Crystal record: YTi2BiO6 (I4mm)

YTi2BiO6 was modelled from ScTi2BiO6 (Cm; itself made from BiFeO3 by substitution) by replacing Sc by Y.

r2SCAN: meta-GGA DFT (VASP), gave the structure
PBEsol: plane-wave DFT (VASP), relaxed for itself
PET-OMat-S: machine-learned potential, relaxed for itself

Computing times, on virtual CPUs of a shared Intel Xeon server
Method | k-points | One run
r2SCAN (VASP) | 8×8×8 | not given
PBEsol (VASP) | 8×8×8 | not given
PET-OMat-S | n/a | under 1 s on 1 CPU
PBEsol+DMFT (w2dynamics) | 10×10×10 | 26 min on 8 CPUs
One run is the wall time to compute the 10-atom cell from scratch, at fixed geometry with those k-points, plus any analysis of its bands, orbitals and charges, which differs between methods. DMFT's k-points and times are for primitive cells, which can have fewer atoms, and one run covers its bands and all the iterations of its loop.

A machine-learned potential finds that this structure, once disturbed, distorts and gains at least 215 meV per atom. r2SCAN often misses the gap of magnetic compounds like this one. The spins were started parallel, and another order may lie lower.

The crystal is tetragonal (I4mm). Its primitive cell in JSON:
{"lattice_angstrom": [[2.7601, -2.7867, -0.3845], [2.7601, 2.7867, -0.3845], [-1.3682, 0.0, 10.3757]], "species": ["O", "O", "O", "O", "O", "O", "Y", "Ti", "Ti", "Bi"], "fractional": [[0.9188, 0.4188, 0.4512], [0.4188, 0.9188, 0.4512], [0.2663, 0.2663, 0.1463], [0.1487, 0.6487, 0.911], [0.6487, 0.1487, 0.911], [0.0468, 0.0468, 0.7072], [0.3706, 0.3706, 0.3548], [0.9594, 0.9594, 0.5323], [0.1788, 0.1788, 0.9712], [0.5887, 0.5887, 0.7911]]}

Formation energy (eV/atom): r2SCAN gives −2.766, PBEsol gives −2.596
Spin moment per atom (μB): r2SCAN gives 0.17, PBEsol gives 0.17
Volume per atom (Å³): r2SCAN gives 15.67, PBEsol gives 15.16, PET-OMat-S gives 15.63
Bulk modulus (GPa): PET-OMat-S gives 88

It has no band gap in r2SCAN, and the states at the Fermi level are mainly Ti d. Dynamical mean-field theory (PBEsol+DMFT in w2dynamics; U = 4.6 eV and J = 0.57 eV on Ti d; a static U of 8 eV on O p; no 4f states) describes the paramagnet at 600 K. Such results depend on U and J, and some true Mott insulators stay metals. The paramagnet is a metal whose quasiparticles are damped, so its mass enhancement is rough. It has a mass enhancement of 4.5 and unscreened d moments of up to 0.9 μB.

At 0 K, PET-OMat-S finds it unstable, with imaginary vibration in a supercell of 40 atoms (down to 89i cm⁻¹).